Crystal record: Ag2CuAl3 (P3m1)

The starting structure is that of Ag (Fm-3m), with 1/2 of the Ag replaced by Al and 1/6 of the Ag replaced by Cu in one ordered arrangement.

We optimised the atoms and lattice with plane-wave r2SCAN in our DFT code, keeping the symmetry. For comparison we relaxed it with the hybrid HSE06 (our DFT code).

Computing times, on virtual CPUs of a shared AMD EPYC server
Method | k-points | One run
r2SCAN (our DFT code) | 14×14×3 | 33 s on 1 CPU
r2SCAN+D3(BJ)-ATM+SOC (our DFT code) | 14×14×3 | 94 s on 1 CPU
rMS-RPBEl (VASP) | 14×14×3 | not given
HSE06 (our DFT code) | 11×11×3 | 48 s on 4 CPUs
One run is the wall time to compute the 6-atom cell from scratch, at fixed geometry with those k-points, plus any analysis of its bands, orbitals and charges, which differs between methods.

The plasma energy is the unscreened one, from the bands' slopes on the Fermi surface, which was sampled on a fine grid of its own, and not on the k-mesh. It is not the plasmon's energy, which is shifted by transitions between bands. Among metals that have been measured, Drude fits to optical data mostly come within 10% of such values for simple and noble metals. They are up to about 40% lower for transition metals and their compounds, and lower still for strongly correlated ones. The mean over directions is a root mean square. The resistivity is only the part that phonons cause in a perfect, ordered crystal, by the Boltzmann equation with harmonic phonons and no thermal expansion. In tests, half of 74 compounds measured 1.1 to 2 times r2SCAN's value, or 1.2 to 2.1 times PBEsol's, in part from their defects. A quarter measured more, carbides often several times as much, and a few about a third less than was computed. The mean over directions is the inverse of the mean conductivity, and is near a polycrystal's value. HSE06 tends to make a metal's bands too wide and its moments too large, so a GGA is often nearer to measurement.

The crystal is trigonal (P3m1). Its primitive cell in extended XYZ format, in Å:
6
Lattice="2.873 0 0 -1.4365 2.4881 0 0 0 13.0059" pbc="T T T"
Al 0 0 12.808
Al 0 1.659 2.053
Al 0 1.659 8.893
Cu 1.437 0.829 10.856
Ag 1.437 0.829 4.246
Ag 0 0 6.665

Property | r2SCAN | HSE06
Formation energy (eV/atom) | −0.052 | −0.056
Volume per atom (Å³) | 15.50 | 15.86
Resistivity from phonons at 300 K (mean over directions), in μΩ cm | 7.4 | n/a
Drude plasma energy (mean over directions), in eV | 6.74 | n/a

It has no band gap in r2SCAN. It has none in HSE06 either.

At 0 K, r2SCAN finds no imaginary vibration in a supercell of 300 atoms.